Relaxed structures: IrO2

Films of IrO2 with (100) faces were cut to different thicknesses. Each has the bulk's composition, and bare surfaces. The in-plane lattice was held at the bulk's, and all atoms relaxed.

The (100) surface of IrO2 (P42/mnm), 4.5 Å film, relaxed in PBEsol (Quantum ESPRESSO):
6
Lattice="4.4791 0 0 0 3.156 0 0 0 16.9558" pbc="T T F"
O 1.408 0 6.458
Ir 2.1 1.578 7.367
O 3.21 0 8.009
O 0.971 1.578 8.947
Ir 4.34 0 9.588
O 3.648 1.578 10.498

The (100) surface of IrO2 (P42/mnm), 6.7 Å film, relaxed in PBEsol (Quantum ESPRESSO):
9
Lattice="4.4791 0 0 0 3.156 0 0 0 19.1982" pbc="T T F"
O 1.737 0 6.351
Ir 2.241 1.578 7.37
O 3.033 0 8.301
O 0.682 1.578 8.551
Ir 0 0 9.599
O 3.797 1.578 10.647
O 1.446 0 10.897
Ir 2.238 1.578 11.828
O 2.742 0 12.847

The (100) surface of IrO2 (P42/mnm), 9.0 Å film, relaxed in PBEsol (Quantum ESPRESSO):
12
Lattice="4.4791 0 0 0 3.156 0 0 0 21.4405" pbc="T T F"
O 1.676 0 6.385
Ir 2.207 1.578 7.391
O 3.019 0 8.295
O 0.625 1.578 8.557
Ir 4.442 0 9.606
O 3.708 1.578 10.589
O 1.468 0 10.851
Ir 2.202 1.578 11.835
O 2.865 0 12.884
O 0.779 1.578 13.145
Ir 4.447 0 14.05
O 3.915 1.578 15.056

The (100) surface of IrO2 (P42/mnm), 11.2 Å film, relaxed in PBEsol (Quantum ESPRESSO):
15
Lattice="4.4791 0 0 0 3.156 0 0 0 23.6828" pbc="T T F"
O 1.597 0 6.396
Ir 2.23 1.578 7.328
O 3.199 0 8.12
O 0.953 1.578 8.827
Ir 4.475 0 9.585
O 3.573 1.578 10.412
O 1.344 0 11.022
Ir 2.24 1.578 11.841
O 3.135 0 12.661
O 0.906 1.578 13.27
Ir 0.004 0 14.098
O 3.526 1.578 14.855
O 1.28 0 15.563
Ir 2.249 1.578 16.354
O 2.882 0 17.287
